Relaxed structures: LaAlTa2O8

Biaxial strain was applied to LaAlTa2O8 in the (100) plane. Positive strain is tensile. Indices refer to the conventional cell of the ordered crystal (C2). The atoms and the rest of the lattice relaxed, so that the only stress is the imposed one.

LaAlTa2O8 (C2), -1% biaxial strain in the (100) plane, relaxed in PBE (VASP):
{"group": "C2", "cell": {"a": 6.688, "b": 11.698, "c": 4.928, "beta": 124.15}, "sites": [["Al", "2b", 0, 0.7143, 0.5], ["La", "2a", 0, 0.3789, 0], ["O", "4c", 0.1422, 0.7914, 0.8824], ["O", "4c", 0.2119, 0.1831, 0.4577], ["O", "4c", 0.2132, 0.0292, 0.9553], ["O", "4c", 0.2193, 0.9506, 0.4618], ["Ta", "2a", 0, 0.9131, 0], ["Ta", "2b", 0, 0.085, 0.5]]}

LaAlTa2O8 (C2), +1% biaxial strain in the (100) plane, relaxed in PBE (VASP):
{"group": "C2", "cell": {"a": 6.655, "b": 11.934, "c": 5.027, "beta": 124.44}, "sites": [["Al", "2b", 0, 0.7173, 0.5], ["La", "2a", 0, 0.383, 0], ["O", "4c", 0.1397, 0.7945, 0.8761], ["O", "4c", 0.2114, 0.0277, 0.9489], ["O", "4c", 0.2148, 0.1792, 0.4618], ["O", "4c", 0.2218, 0.95, 0.4578], ["Ta", "2a", 0, 0.914, 0], ["Ta", "2b", 0, 0.0829, 0.5]]}

LaAlTa2O8 (C2), +2% biaxial strain in the (100) plane, relaxed in PBE (VASP):
{"group": "C2", "cell": {"a": 6.641, "b": 12.052, "c": 5.077, "beta": 124.62}, "sites": [["Al", "2b", 0, 0.7185, 0.5], ["La", "2a", 0, 0.3852, 0], ["O", "4c", 0.1386, 0.796, 0.8731], ["O", "4c", 0.2104, 0.027, 0.9459], ["O", "4c", 0.2166, 0.1773, 0.4645], ["O", "4c", 0.2231, 0.9497, 0.4557], ["Ta", "2a", 0, 0.9143, 0], ["Ta", "2b", 0, 0.082, 0.5]]}

LaAlTa2O8 (C2), +2% biaxial strain in the (100) plane, other dimensions held, relaxed in PBE (VASP):
{"group": "C2", "cell": {"a": 6.713, "b": 12.052, "c": 5.077, "beta": 124.81}, "sites": [["Al", "2b", 0, 0.7184, 0.5], ["La", "2a", 0, 0.3863, 0], ["O", "4c", 0.1399, 0.7961, 0.874], ["O", "4c", 0.2085, 0.0267, 0.9445], ["O", "4c", 0.2176, 0.1772, 0.4664], ["O", "4c", 0.2226, 0.9495, 0.4555], ["Ta", "2a", 0, 0.9134, 0], ["Ta", "2b", 0, 0.0831, 0.5]]}
